Relaxed structures: Ag2SnTe3

In Ag2SnTe3, one Ag atom in 8 (site 1 of 3) was replaced by Zn or Pb. All runs used one cell of 24 atoms, in which the atoms and the lattice relaxed.

Ag2SnTe3 (Fdd2), relaxed in r2SCAN:
{"group": "Fdd2", "cell": {"a": 9.169, "b": 27.522, "c": 12.775}, "sites": [["Ag", "8a", 0, 0, 0.0002], ["Ag", "8a", 0, 0, 0.5116], ["Ag", "16b", 0.0163, 0.3285, 0.0101], ["Sn", "16b", 0.0145, 0.1661, 0.0072], ["Te", "16b", 0.0001, 0.4144, 0.124], ["Te", "16b", 0.0015, 0.4184, 0.6376], ["Te", "16b", 0.0047, 0.2532, 0.6339]]}

Zn substituting for Ag (site 1 of 3) in Ag2SnTe3 (Fdd2), 1 in 8, relaxed in r2SCAN:
24
Lattice="-4.5828 0.0007 -6.4281 4.5828 -0.0007 -6.4281 -4.5807 -13.6778 0" pbc="T T T"
Zn 0 0 -12.836
Te -2.235 -9.09 -11.373
Te -2.346 -4.588 -11.373
Sn -2.451 -11.417 -9.711
Sn -2.129 -2.261 -9.711
Ag -2.29 -6.839 -9.642
Te 0.041 -6.966 -8.162
Te -4.622 -6.712 -8.162
Te -4.644 -11.318 -8.033
Te 0.063 -2.36 -8.033
Ag -4.447 -8.952 -6.573
Ag -0.133 -4.725 -6.573
Ag 0 0 -6.617
Sn -0.101 -9.151 -6.472
Sn -4.48 -4.526 -6.472
Te -6.908 -13.634 -5.034
Te 2.327 -0.044 -5.034
Te -2.32 -9.166 -4.827
Te -2.261 -4.512 -4.827
Ag -2.17 -11.519 -3.365
Ag -2.411 -2.159 -3.365
Ag -2.29 -6.839 -3.343
Te -4.53 -11.548 -1.709
Te -0.05 -2.13 -1.709

Zn substituting for Ag (site 1 of 3) in Ag2SnTe3 (Fdd2), 1 in 8, relaxed in PBEsol:
24
Lattice="-4.5242 -0.0029 -6.3618 4.5242 0.0029 -6.3618 -4.5329 -13.5084 0" pbc="T T T"
Te -2.175 -8.927 -11.251
Te -2.358 -4.581 -11.251
Sn -2.424 -11.274 -9.625
Sn -2.109 -2.235 -9.625
Ag -2.266 -6.754 -9.528
Te 0.031 -6.82 -8.079
Te -4.564 -6.688 -8.079
Te -4.62 -11.187 -7.94
Te 0.087 -2.322 -7.94
Ag -4.41 -8.883 -6.487
Ag -0.123 -4.625 -6.487
Ag 0 0 -6.542
Sn -0.104 -9.03 -6.405
Sn -4.428 -4.479 -6.405
Te -6.818 -13.503 -5.002
Te 2.285 -0.005 -5.002
Te -2.331 -9.032 -4.75
Te -2.202 -4.476 -4.75
Ag -2.156 -11.361 -3.338
Ag -2.266 -6.754 -3.273
Ag -2.377 -2.148 -3.338
Te -4.457 -11.42 -1.725
Te -0.076 -2.088 -1.725
Zn 0 0 -0.007

Pb substituting for Ag (site 1 of 3) in Ag2SnTe3 (Fdd2), 1 in 8, relaxed in r2SCAN:
24
Lattice="-4.5875 -0.0077 -6.4395 4.5875 0.0077 -6.4395 -4.6143 -14.1609 0" pbc="T T T"
Te -2.289 -9.328 -11.382
Te -2.325 -4.833 -11.382
Sn -2.44 -11.664 -9.686
Sn -2.174 -2.497 -9.686
Ag -2.307 -7.08 -9.63
Te -4.655 -7.181 -8.16
Te 0.04 -6.98 -8.16
Te -4.612 -11.761 -7.951
Te -0.002 -2.4 -7.951
Ag 0 0 -6.584
Ag -4.479 -9.38 -6.507
Sn -0.098 -9.194 -6.528
Sn -4.516 -4.967 -6.528
Ag -0.136 -4.781 -6.507
Te -6.803 -14.057 -4.798
Te -2.264 -9.463 -4.836
Te -2.35 -4.698 -4.836
Te 2.189 -0.104 -4.798
Ag -1.935 -11.877 -3.483
Ag -2.68 -2.284 -3.483
Ag -2.307 -7.08 -3.39
Te -4.438 -11.367 -1.929
Te -0.177 -2.794 -1.929
Pb 0 0 -0.241

Pb substituting for Ag (site 1 of 3) in Ag2SnTe3 (Fdd2), 1 in 8, relaxed in PBEsol:
24
Lattice="-4.5244 -0.0057 -6.3752 4.5244 0.0057 -6.3752 -4.5451 -13.9517 0" pbc="T T T"
Te -2.227 -9.16 -11.261
Te -2.318 -4.792 -11.261
Sn -2.412 -11.501 -9.593
Sn -2.133 -2.451 -9.593
Ag -2.273 -6.976 -9.535
Te -4.587 -7.124 -8.103
Te 0.042 -6.828 -8.103
Te -4.579 -11.598 -7.846
Te 0.034 -2.354 -7.846
Sn -0.101 -9.04 -6.46
Sn -4.444 -4.912 -6.46
Ag 0 0 -6.487
Ag -4.433 -9.259 -6.433
Ag -0.112 -4.692 -6.433
Te -6.708 -13.888 -4.768
Te -2.276 -9.32 -4.762
Te -2.269 -4.632 -4.762
Te 2.163 -0.063 -4.768
Ag -1.913 -11.691 -3.434
Ag -2.632 -2.261 -3.434
Ag -2.273 -6.976 -3.344
Te -4.339 -11.19 -1.946
Te -0.206 -2.762 -1.946
Pb 0 0 -0.288
